Relaxed structures: Cd5S2Se3

A uniaxial stress strained Cd5S2Se3 along [001]. Positive strain is tensile. The atoms and the rest of the lattice relaxed, so that the only stress is the imposed one.

Cd5S2Se3 (I4/mmm), relaxed in WC (SIESTA):
{"group": "I4/mmm", "cell": {"a": 3.931, "c": 27.738}, "sites": [["Cd", "2b", 0, 0, 0.5], ["Cd", "4e", 0, 0, 0.1036], ["Cd", "4e", 0, 0, 0.2967], ["S", "4e", 0, 0, 0.2012], ["Se", "2a", 0, 0, 0], ["Se", "4e", 0, 0, 0.3978]]}

Cd5S2Se3 (I4/mmm), -1.2% uniaxial strain along [001], relaxed in r2SCAN (VASP):
{"group": "I4/mmm", "cell": {"a": 3.98, "c": 27.621}, "sites": [["Cd", "2b", 0, 0, 0.5], ["Cd", "4e", 0, 0, 0.1035], ["Cd", "4e", 0, 0, 0.297], ["S", "4e", 0, 0, 0.2015], ["Se", "2a", 0, 0, 0], ["Se", "4e", 0, 0, 0.3975]]}

Cd5S2Se3 (I4/mmm), -1.2% uniaxial strain along [001], relaxed in PBEsol (VASP):
{"group": "I4/mmm", "cell": {"a": 3.938, "c": 27.382}, "sites": [["Cd", "2b", 0, 0, 0.5], ["Cd", "4e", 0, 0, 0.1036], ["Cd", "4e", 0, 0, 0.297], ["S", "4e", 0, 0, 0.2014], ["Se", "2a", 0, 0, 0], ["Se", "4e", 0, 0, 0.3976]]}

Cd5S2Se3 (I4/mmm), -1.2% uniaxial strain along [001], relaxed in WC (SIESTA):
{"group": "I4/mmm", "cell": {"a": 3.943, "c": 27.409}, "sites": [["Cd", "2b", 0, 0, 0.5], ["Cd", "4e", 0, 0, 0.1035], ["Cd", "4e", 0, 0, 0.2968], ["S", "4e", 0, 0, 0.2011], ["Se", "2a", 0, 0, 0], ["Se", "4e", 0, 0, 0.3979]]}

Cd5S2Se3 (I4/mmm), -2.4% uniaxial strain along [001], relaxed in r2SCAN (VASP):
{"group": "I4/mmm", "cell": {"a": 3.995, "c": 27.285}, "sites": [["Cd", "2b", 0, 0, 0.5], ["Cd", "4e", 0, 0, 0.1034], ["Cd", "4e", 0, 0, 0.297], ["S", "4e", 0, 0, 0.2014], ["Se", "2a", 0, 0, 0], ["Se", "4e", 0, 0, 0.3976]]}

Cd5S2Se3 (I4/mmm), -2.4% uniaxial strain along [001], relaxed in PBEsol (VASP):
{"group": "I4/mmm", "cell": {"a": 3.953, "c": 27.049}, "sites": [["Cd", "2b", 0, 0, 0.5], ["Cd", "4e", 0, 0, 0.1034], ["Cd", "4e", 0, 0, 0.297], ["S", "4e", 0, 0, 0.2013], ["Se", "2a", 0, 0, 0], ["Se", "4e", 0, 0, 0.3977]]}

Cd5S2Se3 (I4/mmm), -2.4% uniaxial strain along [001], relaxed in WC (SIESTA):
{"group": "I4/mmm", "cell": {"a": 3.955, "c": 27.076}, "sites": [["Cd", "2b", 0, 0, 0.5], ["Cd", "4e", 0, 0, 0.1033], ["Cd", "4e", 0, 0, 0.2968], ["S", "4e", 0, 0, 0.2011], ["Se", "2a", 0, 0, 0], ["Se", "4e", 0, 0, 0.3979]]}

Cd5S2Se3 (I4/mmm), -3.6% uniaxial strain along [001], relaxed in r2SCAN (VASP):
{"group": "I4/mmm", "cell": {"a": 4.012, "c": 26.95}, "sites": [["Cd", "2b", 0, 0, 0.5], ["Cd", "4e", 0, 0, 0.1032], ["Cd", "4e", 0, 0, 0.2971], ["S", "4e", 0, 0, 0.2013], ["Se", "2a", 0, 0, 0], ["Se", "4e", 0, 0, 0.3977]]}

Cd5S2Se3 (I4/mmm), -3.6% uniaxial strain along [001], relaxed in PBEsol (VASP):
{"group": "I4/mmm", "cell": {"a": 3.968, "c": 26.717}, "sites": [["Cd", "2b", 0, 0, 0.5], ["Cd", "4e", 0, 0, 0.1032], ["Cd", "4e", 0, 0, 0.2971], ["S", "4e", 0, 0, 0.2012], ["Se", "2a", 0, 0, 0], ["Se", "4e", 0, 0, 0.3977]]}

Cd5S2Se3 (I4/mmm), -3.6% uniaxial strain along [001], relaxed in WC (SIESTA):
{"group": "I4/mmm", "cell": {"a": 3.969, "c": 26.743}, "sites": [["Cd", "2b", 0, 0, 0.5], ["Cd", "4e", 0, 0, 0.1032], ["Cd", "4e", 0, 0, 0.2969], ["S", "4e", 0, 0, 0.201], ["Se", "2a", 0, 0, 0], ["Se", "4e", 0, 0, 0.3978]]}

Cd5S2Se3 (I4/mmm), -3.6% uniaxial strain along [001], other dimensions held, relaxed in r2SCAN (VASP):
{"group": "I4/mmm", "cell": {"a": 3.967, "c": 26.95}, "sites": [["Cd", "2b", 0, 0, 0.5], ["Cd", "4e", 0, 0, 0.1032], ["Cd", "4e", 0, 0, 0.2971], ["S", "4e", 0, 0, 0.2013], ["Se", "2a", 0, 0, 0], ["Se", "4e", 0, 0, 0.3977]]}

Cd5S2Se3 (I4/mmm), -3.6% uniaxial strain along [001], other dimensions held, relaxed in PBEsol (VASP):
{"group": "I4/mmm", "cell": {"a": 3.925, "c": 26.717}, "sites": [["Cd", "2b", 0, 0, 0.5], ["Cd", "4e", 0, 0, 0.1032], ["Cd", "4e", 0, 0, 0.2971], ["S", "4e", 0, 0, 0.2012], ["Se", "2a", 0, 0, 0], ["Se", "4e", 0, 0, 0.3978]]}

Cd5S2Se3 (I4/mmm), -3.6% uniaxial strain along [001], other dimensions held, relaxed in WC (SIESTA):
{"group": "I4/mmm", "cell": {"a": 3.931, "c": 26.743}, "sites": [["Cd", "2b", 0, 0, 0.5], ["Cd", "4e", 0, 0, 0.1032], ["Cd", "4e", 0, 0, 0.2969], ["S", "4e", 0, 0, 0.201], ["Se", "2a", 0, 0, 0], ["Se", "4e", 0, 0, 0.3979]]}
